Relaxed structures: In4GaP5

Films of In4GaP5 with (100) faces were cut to different thicknesses. Each has the bulk's composition, and bare surfaces. Indices refer to the conventional cell of the ordered crystal (I-4). On the cubic axes of the simpler crystal in which Ga and In aren't told apart, (100) is of the type {310}. The in-plane lattice was held at the bulk's, and all atoms relaxed.

In4GaP5 (I-4), relaxed in HSE06:
{"group": "I-4", "cell": {"a": 9.185, "c": 5.815}, "sites": [["Ga", "2d", 0, 0.5, 0.75], ["In", "8g", 0.1009, 0.7963, 0.2506], ["P", "2b", 0, 0, 0.5], ["P", "8g", 0.094, 0.3089, 0.9845]]}

The (100) surface of In4GaP5 (I-4), 9.1 Å film, relaxed in HSE06:
20
Lattice="9.1854 0 0 0 5.8148 0 0 0 21.3054" pbc="T T F"
In 3.519 2.63 6.219
P 9.003 5.059 6.864
P 1.099 3.279 7.456
In 6.779 4.481 7.932
P 4.583 5.773 7.997
Ga 0.011 1.227 8.446
In 2.719 4.393 9.165
P 7.38 2.481 9.375
In 5.319 1.175 10.155
P 0.963 0.029 10.285
P 3.629 2.937 11.02
In 8.459 4.082 11.15
P 6.398 5.389 11.931
In 1.873 1.486 12.141
Ga 4.581 4.134 12.859
P 0.01 2.866 13.308
In 6.999 1.573 13.373
P 3.493 0.371 13.849
P 4.776 2.152 14.441
In 1.073 5.537 15.086

The (100) surface of In4GaP5 (I-4), 9.1 Å film, relaxed in PBEsol:
20
Lattice="9.1469 0 0 0 5.7909 0 0 0 21.3054" pbc="T T F"
In 3.875 2.582 6.702
P 9.002 5.028 6.845
P 1.146 3.246 7.391
In 6.767 4.476 7.92
P 4.556 5.768 8.05
Ga 0.035 1.236 8.4
In 2.67 4.373 9.181
P 7.356 2.458 9.351
In 5.311 1.176 10.206
P 0.938 0.06 10.269
P 3.635 2.956 11.037
In 8.41 4.071 11.099
P 6.365 5.353 11.955
In 1.904 1.477 12.124
Ga 4.538 4.132 12.906
P 0.018 2.872 13.255
In 6.953 1.58 13.385
P 3.427 0.351 13.915
P 4.718 2.133 14.461
In 0.698 5.477 14.603

The (100) surface of In4GaP5 (I-4), 9.1 Å film, relaxed in r2SCAN:
20
Lattice="9.1874 0 0 0 5.817 0 0 0 21.3054" pbc="T T F"
In 3.681 2.585 6.378
P 9.034 5.057 6.841
P 1.128 3.261 7.42
In 6.791 4.494 7.902
P 4.579 5.791 8.015
Ga 0.022 1.238 8.428
In 2.704 4.395 9.163
P 7.384 2.485 9.354
In 5.329 1.185 10.174
P 0.957 0.048 10.277
P 3.636 2.957 11.029
In 8.452 4.094 11.132
P 6.397 5.393 11.951
In 1.889 1.487 12.142
Ga 4.572 4.146 12.878
P 0.015 2.882 13.29
In 6.99 1.586 13.404
P 3.466 0.353 13.886
P 4.747 2.149 14.464
In 0.913 5.493 14.928

The (100) surface of In4GaP5 (I-4), 13.7 Å film, relaxed in HSE06:
30
Lattice="9.1854 0 0 0 5.8148 0 0 0 25.8791" pbc="T T F"
In 3.632 2.692 6.319
P 9.046 5.115 6.826
P 1.149 3.34 7.449
In 6.783 4.552 7.832
P 4.549 5.768 8.036
Ga 0.046 1.314 8.384
P 7.366 2.553 9.267
In 2.714 4.371 9.28
In 5.362 1.243 10.126
P 0.928 0.096 10.229
In 8.301 4.247 11.028
P 3.701 2.894 11.152
P 6.313 5.587 11.996
In 1.912 1.391 12.155
P 0 2.851 12.94
Ga 4.593 4.222 12.94
In 7.273 1.391 13.725
P 2.872 5.587 13.883
P 5.485 2.894 14.727
In 0.884 4.247 14.851
P 8.257 0.096 15.65
In 3.824 1.243 15.753
P 1.819 2.553 16.612
In 6.472 4.371 16.599
Ga 9.139 1.314 17.495
P 4.636 5.768 17.843
In 2.403 4.552 18.047
P 8.036 3.34 18.43
P 0.14 5.115 19.053
In 5.553 2.692 19.56

The (100) surface of In4GaP5 (I-4), 13.7 Å film, relaxed in PBEsol:
30
Lattice="9.1469 0 0 0 5.7909 0 0 0 25.8791" pbc="T T F"
In 3.87 2.639 6.709
P 9.037 5.084 6.827
P 1.181 3.31 7.415
In 6.765 4.545 7.847
P 4.514 5.756 8.069
Ga 0.059 1.311 8.368
P 7.345 2.53 9.272
In 2.673 4.35 9.304
In 5.337 1.246 10.149
P 0.912 0.117 10.235
In 8.266 4.232 11.015
P 3.684 2.896 11.169
P 6.286 5.561 11.998
In 1.905 1.389 12.167
P 0 2.854 12.94
Ga 4.573 4.213 12.94
In 7.242 1.389 13.712
P 2.86 5.561 13.881
P 5.463 2.896 14.71
In 0.881 4.232 14.864
P 8.235 0.117 15.645
In 3.81 1.246 15.73
P 1.802 2.53 16.607
In 6.474 4.35 16.575
Ga 9.088 1.311 17.511
P 4.633 5.756 17.81
In 2.382 4.545 18.033
P 7.966 3.31 18.464
P 0.11 5.084 19.052
In 5.277 2.639 19.17

The (100) surface of In4GaP5 (I-4), 13.7 Å film, relaxed in r2SCAN:
30
Lattice="9.1874 0 0 0 5.817 0 0 0 25.8791" pbc="T T F"
In 3.729 2.642 6.424
P 9.072 5.111 6.806
P 1.17 3.321 7.422
In 6.789 4.561 7.807
P 4.543 5.783 8.043
Ga 0.051 1.316 8.374
P 7.37 2.554 9.255
In 2.704 4.372 9.276
In 5.363 1.253 10.131
P 0.925 0.11 10.224
In 8.301 4.253 11.019
P 3.704 2.909 11.158
P 6.31 5.589 11.997
In 1.915 1.397 12.157
P 0 2.861 12.94
Ga 4.594 4.232 12.94
In 7.272 1.397 13.722
P 2.877 5.589 13.882
P 5.484 2.909 14.721
In 0.886 4.253 14.86
P 8.262 0.11 15.655
In 3.825 1.253 15.748
P 1.817 2.554 16.625
In 6.484 4.372 16.604
Ga 9.137 1.316 17.506
P 4.644 5.783 17.836
In 2.398 4.561 18.072
P 8.017 3.321 18.457
P 0.116 5.111 19.073
In 5.458 2.642 19.456

The (100) surface of In4GaP5 (I-4), 18.3 Å film, relaxed in HSE06:
40
Lattice="9.1854 0 0 0 5.8148 0 0 0 30.4527" pbc="T T F"
In 3.664 2.673 6.323
P 9.054 5.132 6.793
P 1.16 3.355 7.42
In 6.795 4.586 7.816
P 4.569 5.812 8.048
Ga 0.048 1.332 8.357
P 7.374 2.583 9.246
In 2.72 4.401 9.248
In 5.384 1.283 10.143
P 0.919 0.104 10.199
In 8.303 4.247 11.034
P 3.702 2.938 11.129
P 6.352 5.63 12.013
In 1.892 1.435 12.095
Ga 4.615 4.276 12.902
P 9.167 2.849 12.96
In 7.293 1.362 13.835
P 2.866 5.641 13.812
P 5.462 2.926 14.679
In 0.922 4.305 14.805
In 3.671 1.398 15.648
P 8.316 0.019 15.773
P 1.727 2.734 16.641
In 6.485 4.269 16.618
P 4.611 5.757 17.493
Ga 9.163 1.369 17.551
P 7.426 2.722 18.439
In 2.701 4.343 18.358
P 0.891 0.031 19.323
In 5.475 1.339 19.419
P 3.673 3.012 20.253
In 8.394 4.191 20.31
In 1.872 1.494 21.204
P 6.404 5.49 21.206
Ga 4.545 4.239 22.096
P 0.024 2.904 22.404
In 6.983 1.678 22.637
P 3.433 0.448 23.033
P 4.724 2.224 23.66
In 0.929 5.58 24.13

The (100) surface of In4GaP5 (I-4), 18.3 Å film, relaxed in PBEsol:
40
Lattice="9.1469 0 0 0 5.7909 0 0 0 30.4527" pbc="T T F"
In 3.897 2.642 6.72
P 9.041 5.098 6.806
P 1.189 3.324 7.397
In 6.772 4.574 7.838
P 4.533 0.008 8.097
Ga 0.058 1.326 8.351
P 7.348 2.556 9.258
In 2.679 4.377 9.282
P 0.901 0.12 10.214
In 5.359 1.283 10.182
In 8.263 4.229 11.026
P 3.685 2.939 11.158
P 6.327 5.601 12.03
In 1.885 1.43 12.115
Ga 4.596 4.263 12.917
P 9.123 2.844 12.961
In 7.26 1.359 13.838
P 2.86 5.618 13.822
P 5.438 2.922 14.682
In 0.916 4.292 14.801
In 3.658 1.397 15.651
P 8.283 0.026 15.771
P 1.713 2.722 16.631
In 6.46 4.255 16.614
Ga 9.124 1.368 17.536
P 4.598 5.74 17.492
In 2.688 4.325 18.338
P 7.393 2.706 18.423
P 0.889 0.044 19.295
In 5.457 1.333 19.427
P 3.672 3.016 20.238
In 8.361 4.178 20.27
In 1.894 1.481 21.171
P 6.372 5.452 21.195
Ga 4.516 4.221 22.101
P 0.04 2.903 22.356
In 6.948 1.679 22.615
P 3.385 0.429 23.056
P 4.679 2.203 23.647
In 0.677 5.537 23.732

The (100) surface of In4GaP5 (I-4), 18.3 Å film, relaxed in r2SCAN:
40
Lattice="9.1874 0 0 0 5.817 0 0 0 30.4527" pbc="T T F"
In 3.761 2.638 6.432
P 9.075 5.125 6.775
P 1.178 3.335 7.394
In 6.796 4.59 7.79
P 4.56 0.007 8.057
Ga 0.049 1.332 8.347
P 7.375 2.581 9.233
In 2.708 4.4 9.245
P 0.914 0.116 10.195
In 5.384 1.29 10.15
In 8.3 4.25 11.022
P 3.703 2.952 11.136
P 6.349 5.63 12.017
In 1.894 1.439 12.097
Ga 4.615 4.282 12.903
P 9.166 2.855 12.956
In 7.293 1.366 13.835
P 2.872 5.643 13.811
P 5.46 2.936 14.675
In 0.921 4.311 14.803
In 3.672 1.403 15.649
P 8.321 0.028 15.778
P 1.721 2.734 16.641
In 6.488 4.274 16.618
Ga 9.166 1.374 17.549
P 4.615 5.764 17.497
P 7.432 2.721 18.436
In 2.699 4.348 18.356
P 0.89 0.043 19.317
In 5.481 1.342 19.43
P 3.68 3.024 20.258
In 8.397 4.198 20.303
In 1.886 1.492 21.208
P 6.406 5.489 21.219
Ga 4.544 4.24 22.106
P 0.034 2.916 22.396
In 6.985 1.682 22.662
P 3.416 0.427 23.059
P 4.706 2.217 23.678
In 0.832 5.547 24.021
